Hf3Zr (P-6m2)

The starting structure is that of Hf (P6_3/mmc), with 1/4 of the Hf replaced by Zr in one ordered arrangement.

Quantum ESPRESSO relaxed the cell in PBE, with GBRV 1.5 ultrasoft PBE pseudopotentials, cutoffs of 45 Ry for the orbitals and 360 Ry for the density, and Gaussian smearing of 0.1 eV. A copy was also relaxed with the machine-learned potential PET-OMat-S.

Computing times, on virtual CPUs of a shared server
Method | k-points | One run
PBE (Quantum ESPRESSO) | 14×14×4 | 1.7 min on 4 CPUs
PET-OMat-S | n/a | under 1 s on 1 CPU
One run is the wall time to compute the 4-atom cell from scratch, at fixed geometry with those k-points, plus any analysis of its bands, orbitals and charges, which differs between methods.

The density of states is a broadened average over interpolated bands, and can be 20% or more from the value at the Fermi level itself. The Fermi velocity is from interpolated bands, which at times puts it 10 to 20% too low.

Property | Method and value
Formation energy (eV/atom) | PBE gives −0.004, PET-OMat-S gives 0.001
Volume per atom (Å³) | PBE gives 22.75, PET-OMat-S gives 22.65
Bulk modulus (GPa) | PET-OMat-S gives 102
Density of states at E_F (states/eV per atom) | PBE gives 0.84
Shear modulus (GPa) | PET-OMat-S gives 53
Debye temperature from elasticity (K) | PET-OMat-S gives 251
Highest phonon at Γ (cm⁻¹) | PBE gives 129, PET-OMat-S gives 127
Mean Fermi velocity (10⁵ m/s) | PBE gives 3.4

It has no band gap in PBE, and the states at the Fermi level are mainly Hf d and Zr d.

At 0 K, PBE finds no imaginary vibration at the zone centre.

data_Hf3Zr
_symmetry_space_group_name_H-M 'P-6m2'
_symmetry_Int_Tables_number 187
_cell_length_a 3.212
_cell_length_b 3.212
_cell_length_c 10.184
_cell_angle_alpha 90
_cell_angle_beta 90
_cell_angle_gamma 120
loop_
_atom_site_label
_atom_site_fract_x
_atom_site_fract_y
_atom_site_fract_z
Zr1 0.6667 0.3333 0.5
Hf1 0.3333 0.6667 0.2478
Hf2 0.6667 0.3333 0